Relaxed structures: Ta5Si3

The amount of Sn in Ta5Si3 was varied, by putting it in place of one Ta atom (11-fold site) in cells of 32 and 16 atoms. In each cell the atoms and the lattice relaxed.

Ta5Si3 (I4/mcm), relaxed in r2SCAN:
{"group": "I4/mcm", "cell": {"a": 6.527, "c": 11.862}, "sites": [["Si", "4a", 0, 0, 0.25], ["Si", "8h", 0.1296, 0.3704, 0], ["Ta", "4c", 0, 0, 0], ["Ta", "16l", 0.165, 0.335, 0.3502]]}

Ta5Si3 (I4/mcm), relaxed in HSE06:
{"group": "I4/mcm", "cell": {"a": 6.519, "c": 11.864}, "sites": [["Si", "4a", 0, 0, 0.25], ["Si", "8h", 0.1299, 0.3701, 0], ["Ta", "4c", 0, 0, 0], ["Ta", "16l", 0.1649, 0.3351, 0.3501]]}

Sn substituting for Ta (11-fold site) in Ta5Si3 (I4/mcm), 5% Sn, relaxed in r2SCAN:
32
Lattice="-3.289 3.2823 -5.9603 3.2823 -3.289 -5.9603 -6.5179 -6.5179 -0.0074" pbc="T T T"
Ta -2.155 -1.065 -10.173
Ta -4.308 -5.471 -10.149
Si -6.515 -6.524 -8.963
Si -3.201 -3.292 -8.925
Ta -4.318 -7.604 -7.763
Ta -2.152 -5.437 -7.768
Ta -1.065 -2.191 -7.757
Ta -4.32 -1.034 -7.756
Ta -2.193 1.093 -7.764
Ta -5.442 -4.398 -7.719
Si -2.382 -7.369 -5.982
Ta -6.506 -6.513 -5.978
Si -4.083 -5.668 -5.982
Si -7.382 -4.096 -5.976
Ta -3.254 -3.251 -5.98
Si -5.686 -2.4 -6.002
Si 0.844 -2.441 -6
Si -2.411 -0.828 -5.983
Si -4.114 0.875 -5.983
Si -0.87 -4.156 -5.899
Ta -4.353 -7.638 -4.227
Ta -5.467 -4.304 -4.189
Ta -1.061 -2.152 -4.213
Ta -4.341 -1.055 -4.212
Ta -2.193 1.092 -4.183
Sn -2.346 -5.632 -3.858
Si -6.521 -6.511 -3.003
Si -3.289 -3.198 -2.965
Ta -4.395 -5.438 -1.759
Ta -2.188 -1.062 -1.796
Ta -6.51 -6.503 -0.017
Ta -3.248 -3.251 -0.02

Sn substituting for Ta (11-fold site) in Ta5Si3 (I4/mcm), 5% Sn, relaxed in PBEsol:
32
Lattice="-3.2788 3.2688 -5.9365 3.2688 -3.2788 -5.9365 -6.496 -6.496 -0.0111" pbc="T T T"
Ta -4.293 -5.459 -10.106
Ta -2.152 -1.06 -10.126
Si -6.495 -6.505 -8.931
Si -3.191 -3.284 -8.892
Ta -4.303 -7.577 -7.74
Ta -2.15 -5.424 -7.745
Ta -5.428 -4.385 -7.696
Ta -1.061 -2.19 -7.73
Ta -4.301 -1.027 -7.735
Ta -2.188 1.085 -7.738
Si -2.373 -7.349 -5.96
Ta -6.487 -6.493 -5.956
Si -4.075 -5.647 -5.96
Si -7.363 -4.089 -5.955
Ta -3.246 -3.241 -5.96
Si -5.664 -2.39 -5.983
Si 0.842 -2.432 -5.977
Si -2.4 -0.831 -5.96
Si -4.105 0.874 -5.96
Si -0.877 -4.15 -5.871
Ta -4.34 -7.614 -4.211
Ta -5.454 -4.288 -4.169
Ta -1.055 -2.147 -4.19
Ta -4.325 -1.051 -4.193
Ta -2.19 1.084 -4.161
Sn -2.34 -5.614 -3.846
Si -6.5 -6.49 -2.994
Si -3.279 -3.186 -2.955
Ta -4.38 -5.423 -1.76
Ta -2.185 -1.056 -1.793
Ta -6.488 -6.482 -0.02
Ta -3.236 -3.241 -0.023

Sn substituting for Ta (11-fold site) in Ta5Si3 (I4/mcm), 5% Sn, relaxed in HSE06:
32
Lattice="-3.2846 3.2826 -5.9609 3.2826 -3.2846 -5.9609 -6.507 -6.507 -0.0023" pbc="T T T"
Ta -2.149 -1.06 -10.175
Ta -4.295 -5.46 -10.145
Si -6.5 -6.51 -8.959
Si -3.192 -3.286 -8.927
Ta -4.305 -7.588 -7.757
Ta -2.141 -5.425 -7.765
Ta -1.059 -2.186 -7.759
Ta -4.312 -1.028 -7.759
Ta -2.188 1.096 -7.768
Ta -5.43 -4.389 -7.714
Si -2.369 -7.354 -5.975
Ta -6.491 -6.499 -5.972
Si -4.07 -5.652 -5.975
Si -7.37 -4.087 -5.973
Ta -3.247 -3.239 -5.982
Si -5.675 -2.391 -6
Si 0.847 -2.436 -6.001
Si -2.402 -0.823 -5.985
Si -4.107 0.882 -5.985
Si -0.87 -4.154 -5.891
Ta -4.341 -7.625 -4.223
Ta -5.459 -4.294 -4.184
Ta -1.059 -2.148 -4.214
Ta -4.332 -1.048 -4.212
Ta -2.189 1.094 -4.182
Sn -2.349 -5.633 -3.837
Si -6.509 -6.499 -2.998
Si -3.285 -3.191 -2.966
Ta -4.388 -5.429 -1.753
Ta -2.185 -1.058 -1.798
Ta -6.498 -6.49 -0.011
Ta -3.238 -3.246 -0.021

Sn substituting for Ta (11-fold site) in Ta5Si3 (I4/mcm), 10% Sn, relaxed in r2SCAN:
16
Lattice="-6.5613 0.0538 -0.011 0.0538 -6.5613 -0.011 -3.2438 -3.2438 5.9837" pbc="T T T"
Si -4.166 -0.859 0.06
Ta -4.278 -5.41 1.727
Ta -1.058 -4.365 1.711
Ta -2.156 -1.025 1.738
Sn -5.625 -2.317 2.104
Si -6.53 -6.437 2.979
Si -3.184 -3.276 2.99
Ta -8.672 -5.364 4.139
Ta -7.618 -8.684 4.198
Ta -4.253 -7.56 4.154
Ta -5.431 -4.364 4.209
Ta -9.738 -9.728 5.939
Si -5.63 -8.937 5.894
Si -8.896 -7.298 5.924
Ta -6.474 -6.484 5.95
Si -4.044 -5.643 5.935

Sn substituting for Ta (11-fold site) in Ta5Si3 (I4/mcm), 10% Sn, relaxed in PBEsol:
16
Lattice="-6.5408 0.0525 -0.014 0.0525 -6.5408 -0.014 -3.2314 -3.2314 5.954" pbc="T T T"
Si -4.161 -0.864 0.064
Ta -4.26 -5.396 1.723
Ta -1.056 -4.352 1.702
Ta -2.151 -1.016 1.737
Sn -5.609 -2.313 2.092
Si -6.508 -6.416 2.958
Si -3.171 -3.264 2.972
Ta -4.232 -7.528 4.121
Ta -8.645 -5.348 4.109
Ta -7.593 -8.659 4.17
Ta -5.414 -4.349 4.184
Ta -3.167 -9.748 5.917
Si -5.608 -8.905 5.856
Si -8.864 -7.277 5.891
Ta -6.451 -6.464 5.917
Si -4.033 -5.619 5.905

Sn substituting for Ta (11-fold site) in Ta5Si3 (I4/mcm), 10% Sn, relaxed in HSE06:
16
Lattice="-6.5549 0.0612 -0.0055 0.0612 -6.5549 -0.0055 -3.242 -3.242 5.9894" pbc="T T T"
Si -4.167 -0.859 0.068
Ta -4.27 -5.404 1.733
Ta -1.05 -4.358 1.714
Ta -2.157 -1.024 1.738
Sn -5.625 -2.317 2.129
Si -6.522 -6.427 2.986
Si -3.18 -3.275 2.991
Ta -8.658 -5.35 4.15
Ta -7.606 -8.673 4.212
Ta -4.242 -7.55 4.164
Ta -5.426 -4.359 4.217
Si -5.619 -8.927 5.904
Si -8.878 -7.281 5.939
Si -4.034 -5.631 5.945
Ta -3.167 -9.767 5.959
Ta -6.459 -6.475 5.959
